Crystal record: Pt3PdCoNiGe6 (Pm)

Pt3PdCoNiGe6 was derived from Pt3PdNi2Si6 (Pmm2; itself made from NiSi by substitution) by replacing 50% of the Ni by Co in an ordered pattern, then replacing Si by Ge.

The geometry is from r2SCAN (500 eV cutoff) under symmetry constraints. Values from the hybrid HSE06, PBEsol and the machine-learned potential MACE-MPA-0 follow a separate relaxation.

Computing times, on virtual CPUs of a shared AMD EPYC server
Method | k-points | One run
r2SCAN | 10×4×7 | 2.8 min on 2 CPUs
PBEsol | 10×4×7 | 2.2 min on 2 CPUs
r2SCAN (second run) | 10×4×7 | 1.9 min on 2 CPUs
HSE06 | 10×4×7 | 2.2 min on 12 CPUs
HSE12s | 10×4×7 | 2.7 min on 12 CPUs
MACE-MPA-0 | n/a | under 1 s on 1 CPU
One run is the wall time to compute the 12-atom cell from scratch, at fixed geometry with those k-points, plus any analysis of its bands, orbitals and charges, which differs between methods.

The properties listed below are for a state with no moment on Co or Ni. HSE06 tends to make a metal's bands too wide and its moments too large, so a GGA is often nearer to measurement. The density of states is a broadened average over interpolated bands, and can be 20% or more from the value at the Fermi level itself.

Method | Formation energy (eV/atom) | Volume per atom (Å³) | Bulk modulus (GPa) | Density of states within 0.4 eV of E_F (states/eV per atom)
r2SCAN | −0.244 | 14.90 | n/a | 0.21
HSE06 | −0.347 | 14.70 | n/a | 0.14
PBEsol | −0.353 | 14.65 | n/a | 0.23
MACE-MPA-0 | −0.279 | 15.25 | 137 | n/a

It has no band gap in r2SCAN. It has none in HSE06 or HSE12s either.

At 0 K, MACE-MPA-0 finds no imaginary vibration in a supercell of 48 atoms.

The crystal is monoclinic (Pm). Its primitive cell in extended XYZ format, in Å:
12
Lattice="3.4317 0 0 0 10.3988 0.0102 0 0.0052 5.0118" pbc="T T T"
Ge 0 6.91 0.863
Ge 1.716 8.445 4.15
Ge 0 10.396 0.829
Ge 1.716 1.87 4.145
Ge 0 3.487 0.797
Ge 1.716 5.304 4.163
Co 0 6.863 3.398
Ni 0 3.528 3.388
Pd 0 0.023 3.346
Pt 1.716 8.648 1.677
Pt 1.716 1.804 1.677
Pt 1.716 5.146 1.699